Relaxed structures: SrTiO3

In SrTiO3, every Ti atom was replaced by Zr, Nb, Sn or Hf. Each began in the structure of SrTiO3, and the atoms and the lattice relaxed within its symmetry.

SrZrO3 (Pm-3m), unstable to distortion according to a learned potential, relaxed in PBE (Quantum ESPRESSO):
{"group": "Pm-3m", "cell": {"a": 4.172}, "sites": [["O", "3c", 0, 0.5, 0.5], ["Sr", "1a", 0, 0, 0], ["Zr", "1b", 0.5, 0.5, 0.5]]}

SrZrO3 (Pm-3m), unstable to distortion according to a learned potential, relaxed in LAK (VASP):
{"group": "Pm-3m", "cell": {"a": 4.176}, "sites": [["O", "3c", 0, 0.5, 0.5], ["Sr", "1a", 0, 0, 0], ["Zr", "1b", 0.5, 0.5, 0.5]]}

SrZrO3 (Pm-3m), unstable to distortion according to a learned potential, relaxed in optB88-vdW (CP2K):
{"group": "Pm-3m", "cell": {"a": 4.174}, "sites": [["O", "3c", 0, 0.5, 0.5], ["Sr", "1a", 0, 0, 0], ["Zr", "1b", 0.5, 0.5, 0.5]]}

SrNbO3 (Pm-3m), unstable to distortion according to a learned potential, relaxed in PBE (Quantum ESPRESSO):
{"group": "Pm-3m", "cell": {"a": 4.063}, "sites": [["Nb", "1b", 0.5, 0.5, 0.5], ["O", "3c", 0, 0.5, 0.5], ["Sr", "1a", 0, 0, 0]]}

SrNbO3 (Pm-3m), unstable to distortion according to a learned potential, relaxed in LAK (VASP):
{"group": "Pm-3m", "cell": {"a": 4.105}, "sites": [["Nb", "1b", 0.5, 0.5, 0.5], ["O", "3c", 0, 0.5, 0.5], ["Sr", "1a", 0, 0, 0]]}

SrNbO3 (Pm-3m), unstable to distortion according to a learned potential, relaxed in optB88-vdW (CP2K):
{"group": "Pm-3m", "cell": {"a": 4.069}, "sites": [["Nb", "1b", 0.5, 0.5, 0.5], ["O", "3c", 0, 0.5, 0.5], ["Sr", "1a", 0, 0, 0]]}

SrHfO3 (Pm-3m), unstable to distortion according to a learned potential, relaxed in AM05 (VASP):
{"group": "Pm-3m", "cell": {"a": 4.099}, "sites": [["Hf", "1b", 0.5, 0.5, 0.5], ["O", "3c", 0, 0.5, 0.5], ["Sr", "1a", 0, 0, 0]]}

SrHfO3 (Pm-3m), unstable to distortion according to a learned potential, relaxed in optB88-vdW (CP2K):
{"group": "Pm-3m", "cell": {"a": 4.115}, "sites": [["Hf", "1b", 0.5, 0.5, 0.5], ["O", "3c", 0, 0.5, 0.5], ["Sr", "1a", 0, 0, 0]]}

SrZrO3 (Pm-3m), held on the lattice of SrTiO3, relaxed in PBE (Quantum ESPRESSO):
{"group": "Pm-3m", "cell": {"a": 3.938}, "sites": [["O", "3c", 0, 0.5, 0.5], ["Sr", "1a", 0, 0, 0], ["Zr", "1b", 0.5, 0.5, 0.5]]}

SrZrO3 (Pm-3m), held on the lattice of SrTiO3, relaxed in AM05 (VASP):
{"group": "Pm-3m", "cell": {"a": 3.9}, "sites": [["O", "3c", 0, 0.5, 0.5], ["Sr", "1a", 0, 0, 0], ["Zr", "1b", 0.5, 0.5, 0.5]]}

SrZrO3 (Pm-3m), held on the lattice of SrTiO3, relaxed in LAK (VASP):
{"group": "Pm-3m", "cell": {"a": 3.943}, "sites": [["O", "3c", 0, 0.5, 0.5], ["Sr", "1a", 0, 0, 0], ["Zr", "1b", 0.5, 0.5, 0.5]]}

SrZrO3 (Pm-3m), held on the lattice of SrTiO3, relaxed in optB88-vdW (CP2K):
{"group": "Pm-3m", "cell": {"a": 3.934}, "sites": [["O", "3c", 0, 0.5, 0.5], ["Sr", "1a", 0, 0, 0], ["Zr", "1b", 0.5, 0.5, 0.5]]}
